Relaxed structures from a DFT study of β-Ga2O3 (C2/m) with Ge on 1.67% of the Ga sites (6.3×10²⁰ cm⁻³); periodic array of neutral dopants, site beside 4 O, at the undoped r2SCAN lattice

They can include metastable forms, forms that only their symmetry keeps from distorting, and reference structures, such as a clean host or a free molecule. Many lattices were held, and may come from another functional.

A doped cell (59 Ga, 1 Ge and 90 O atoms), relaxed in r2SCAN on the undoped crystal's lattice:
150
Lattice="7.5168 7.5993 -5.6385 7.5168 -7.5993 -5.6385 -10.8679 0 -5.6456" pbc="T T T"
Ga 4.859 -0.002 -15.259
O 1.587 -0.001 -14.727
O 5.355 -0.006 -13.491
Ga 2.068 -3.039 -12.952
Ga 2.068 -0.001 -12.952
Ga 2.073 3.038 -12.949
O 3.072 -1.52 -12.668
O 9.207 -0.004 -12.67
O 3.074 1.517 -12.666
Ga -1.142 -3.04 -12.33
Ga 4.979 -1.52 -12.329
Ga -1.142 0 -12.33
Ga 11.097 0.027 -12.295
Ga 4.983 1.507 -12.334
Ga -1.144 3.04 -12.331
O 0.744 -3.043 -11.632
O 6.867 -1.52 -11.627
O 0.744 0.003 -11.632
O 12.985 -0.008 -11.643
O 6.87 1.522 -11.631
O 0.754 3.057 -11.623
O 10.931 -1.52 -10.956
O -1.309 -4.569 -10.932
O 4.811 -3.04 -10.932
O -1.315 -1.52 -10.928
O 4.811 0.001 -10.932
O -1.309 1.529 -10.932
O 10.935 1.526 -10.922
O 4.812 3.044 -10.938
O -1.325 4.565 -10.932
Ga 0.574 -4.56 -10.234
Ga 6.697 -3.04 -10.228
Ga 0.57 -1.52 -10.234
Ga 12.825 -1.52 -10.235
Ga 6.697 0 -10.228
Ga 0.574 1.52 -10.234
Ga 12.825 1.525 -10.228
Ga 6.703 3.04 -10.232
Ga 0.544 4.565 -10.246
O -3.654 -6.082 -9.912
O 2.486 -4.569 -9.906
O -3.644 -3.04 -9.896
O 8.61 -3.041 -9.906
O 2.478 -1.52 -9.904
O -3.644 0 -9.896
O 8.61 0.001 -9.906
O 2.486 1.529 -9.906
O -3.654 3.042 -9.912
O 8.608 3.045 -9.898
O 2.529 4.612 -9.882
O -3.656 6.079 -9.913
Ga 3.508 -6.065 -9.612
Ga -2.648 -4.566 -9.632
Ga 3.479 -3.038 -9.619
Ga -2.643 -1.52 -9.613
Ga 9.608 -1.52 -9.616
Ga 3.479 -0.001 -9.619
Ga -2.648 1.526 -9.632
Ga 9.605 1.523 -9.607
Ga 3.508 3.025 -9.612
Ga -2.658 4.562 -9.621
Ge 3.487 6.079 -9.606
O 0.242 -6.094 -9.083
O -5.922 -4.555 -9.081
O 6.328 -4.563 -9.076
O 0.204 -3.042 -9.075
O -5.918 -1.52 -9.082
O 6.336 -1.52 -9.073
O 0.204 0.002 -9.075
O -5.922 1.515 -9.081
O 6.328 1.523 -9.076
O 0.242 3.054 -9.083
O -5.93 4.561 -9.089
O 6.327 4.562 -9.076
O 0.232 6.079 -9.08
O -2.162 -4.576 -7.858
O -2.162 1.536 -7.858
O -2.162 4.565 -7.853
O 3.947 6.079 -7.902
O 3.951 -6.081 -7.838
O 10.096 -4.563 -7.838
O 3.957 -3.039 -7.847
O -2.194 -1.52 -7.82
O 10.091 -1.52 -7.844
O 3.957 -0.001 -7.847
O 10.096 1.523 -7.838
O 3.951 3.041 -7.838
O 10.095 4.56 -7.837
Ga 0.686 -6.079 -7.3
Ga 6.812 -4.559 -7.303
Ga 0.68 -3.036 -7.301
Ga -5.441 -1.52 -7.314
Ga 6.818 -1.52 -7.301
Ga 0.68 -0.003 -7.301
Ga -5.444 1.522 -7.311
Ga 6.812 1.519 -7.303
Ga 0.686 3.039 -7.3
Ga 6.814 4.556 -7.303
Ga 0.675 6.079 -7.295
O 7.815 -6.079 -7.018
O 1.68 -4.556 -7.013
O -4.444 -3.041 -6.999
O 7.817 -3.042 -7.015
O 1.682 -1.52 -7.012
O -4.444 0.001 -6.999
O 7.817 0.002 -7.015
O 1.68 1.516 -7.013
O -4.443 3.042 -7.028
O 7.815 3.039 -7.018
O 1.691 4.564 -7.031
O 7.81 6.079 -7.022
Ga 3.591 -4.548 -6.684
Ga -2.534 -3.07 -6.714
Ga -8.669 -1.52 -6.698
Ga 3.596 -1.52 -6.689
Ga -2.534 0.03 -6.714
Ga -8.661 1.52 -6.692
Ga 3.591 1.508 -6.684
Ga -2.534 3.053 -6.695
Ga 3.581 4.533 -6.656
O 5.48 -4.562 -5.991
O -0.667 -3.02 -5.991
O -6.766 -1.52 -5.987
O 5.486 -1.52 -5.991
O -0.667 -0.02 -5.991
O -6.763 1.503 -5.985
O 5.48 1.522 -5.991
O -0.647 3.037 -5.993
O 5.468 4.567 -6.005
O 3.427 -3.038 -5.29
O -8.841 -0.005 -5.294
O 3.427 -0.002 -5.29
O -2.705 1.515 -5.3
O 3.418 3.034 -5.284
O -2.753 -1.52 -5.217
Ga 5.315 -3.038 -4.596
Ga -0.789 -1.52 -4.582
Ga -6.972 -0.005 -4.607
Ga 5.315 -0.002 -4.596
Ga -0.814 1.52 -4.594
Ga 5.308 3.035 -4.59
O 1.105 -1.52 -4.255
O 1.091 1.515 -4.26
O -4.988 -0.053 -4.243
Ga 2.103 -3.042 -3.973
Ga 2.103 0.002 -3.973
Ga 2.088 3.037 -3.968
O -1.189 -0.002 -3.437
O 2.578 0 -2.199
Ga -0.702 0.003 -1.664

A doped cell (59 Ga, 1 Ge and 90 O atoms), relaxed in r2SCAN on the undoped crystal's lattice:
150
Lattice="7.5168 7.5993 -5.6385 7.5168 -7.5993 -5.6385 -10.8679 0 -5.6456" pbc="T T T"
Ga 4.868 0 -15.26
O 1.596 0.004 -14.717
O 5.352 -0.001 -13.488
Ga 2.077 -3.042 -12.944
Ga 2.077 0.002 -12.944
Ga 2.071 3.041 -12.944
O 3.076 -1.52 -12.659
O 9.202 -0.001 -12.662
O 3.08 1.525 -12.658
Ga -1.145 -3.041 -12.332
Ga 4.984 -1.52 -12.331
Ga -1.145 0.001 -12.332
Ga 11.107 0 -12.316
Ga 4.986 1.513 -12.333
Ga -1.15 3.042 -12.334
O 0.743 -3.043 -11.634
O 6.869 -1.52 -11.63
O 0.743 0.003 -11.634
O 12.996 0.001 -11.629
O 6.871 1.531 -11.632
O 0.739 3.044 -11.637
O -1.318 -4.563 -10.936
O 4.814 -3.045 -10.931
O -1.316 -1.52 -10.93
O 10.938 -1.52 -10.923
O 4.814 0.005 -10.931
O -1.318 1.523 -10.936
O 10.938 1.523 -10.928
O 4.829 3.064 -10.924
O -1.32 4.559 -10.937
Ga 0.57 -4.561 -10.241
Ga 6.696 -3.035 -10.229
Ga 0.571 -1.52 -10.243
Ga 12.824 -1.52 -10.221
Ga 6.696 -0.004 -10.229
Ga 0.57 1.521 -10.241
Ga 12.827 1.524 -10.224
Ga 6.702 3.017 -10.235
Ga 0.569 4.56 -10.238
O -3.646 -6.077 -9.906
O 2.482 -4.561 -9.904
O -3.646 -3.04 -9.892
O 8.603 -3.041 -9.902
O 2.48 -1.52 -9.898
O -3.646 0 -9.892
O 8.603 0.001 -9.902
O 2.482 1.521 -9.904
O -3.646 3.037 -9.906
O 8.599 3.042 -9.904
O 2.486 4.562 -9.912
O -3.649 6.079 -9.911
Ga 3.48 -6.079 -9.617
Ga -2.642 -4.56 -9.62
Ga 3.483 -3.04 -9.618
Ga -2.644 -1.52 -9.617
Ga 9.604 -1.52 -9.613
Ga 3.483 0 -9.618
Ga -2.642 1.52 -9.62
Ga 9.607 1.519 -9.616
Ga 3.48 3.04 -9.617
Ga -2.649 4.56 -9.621
Ga 3.469 6.079 -9.595
O 0.208 -6.08 -9.082
O -5.925 -4.555 -9.077
O 6.327 -4.565 -9.072
O 0.201 -3.039 -9.078
O -5.923 -1.52 -9.079
O 6.329 -1.52 -9.072
O 0.201 -0.001 -9.078
O -5.925 1.515 -9.077
O 6.327 1.525 -9.072
O 0.208 3.04 -9.082
O -5.921 4.556 -9.078
O 6.377 4.63 -9.108
O 0.209 6.079 -9.082
O 3.971 -6.087 -7.847
O -2.15 -4.557 -7.843
O 10.082 -4.564 -7.844
O 3.959 -3.043 -7.843
O -2.182 -1.52 -7.829
O 10.085 -1.52 -7.841
O 3.959 0.004 -7.843
O -2.15 1.517 -7.843
O 10.082 1.525 -7.844
O 3.971 3.047 -7.847
O -2.165 4.56 -7.85
O 10.074 4.568 -7.85
O 3.973 6.079 -7.836
Ga 0.685 -6.081 -7.311
Ga 6.808 -4.557 -7.297
Ga 0.704 -3.034 -7.318
Ga -5.449 -1.52 -7.308
Ga 6.815 -1.52 -7.3
Ga 0.704 -0.005 -7.318
Ga -5.446 1.519 -7.306
Ga 6.808 1.518 -7.297
Ga 0.685 3.042 -7.311
Ga 6.81 4.569 -7.29
Ga 0.681 6.079 -7.306
O 7.804 -6.086 -7.039
O 1.681 -4.56 -7.011
O -4.444 -3.036 -7.008
O 7.812 -3.042 -7.015
O 1.696 -1.52 -7.01
O -4.444 -0.004 -7.008
O 7.812 0.002 -7.015
O 1.681 1.52 -7.011
O -4.437 3.034 -7.02
O 7.804 3.046 -7.039
O 1.686 4.56 -7.024
O 7.817 6.079 -7.024
Ga 3.597 -4.563 -6.688
Ga -2.546 -3.053 -6.705
Ga -8.66 -1.52 -6.686
Ga 3.608 -1.52 -6.69
Ga -2.546 0.013 -6.705
Ga -8.667 1.517 -6.695
Ga 3.597 1.523 -6.688
Ga -2.531 3.046 -6.694
Ga 3.59 4.559 -6.678
O 5.479 -4.556 -5.985
O -0.629 -2.968 -5.966
O -6.777 -1.52 -5.997
O 5.485 -1.52 -5.986
O -0.629 -0.072 -5.966
O -6.778 1.515 -5.999
O 5.479 1.516 -5.985
O -0.646 3.028 -5.994
O 5.479 4.559 -5.99
O 3.417 -3.033 -5.286
O -8.837 0.001 -5.299
O 3.417 -0.007 -5.286
O -2.688 1.496 -5.286
O 3.421 3.037 -5.289
O -2.649 -1.52 -5.236
Ga 5.312 -3.038 -4.588
Ge -0.81 -1.52 -4.621
Ga -6.948 0 -4.6
Ga 5.312 -0.001 -4.588
Ga -0.814 1.543 -4.596
Ga 5.31 3.035 -4.586
O 1.042 -1.52 -4.28
O -5.031 -0.002 -4.273
O 1.082 1.518 -4.265
Ga 2.091 -3.046 -3.981
Ga 2.091 0.006 -3.981
Ga 2.09 3.041 -3.977
O -1.14 -0.07 -3.469
O 2.557 -0.008 -2.211
Ga -0.707 -0.01 -1.651
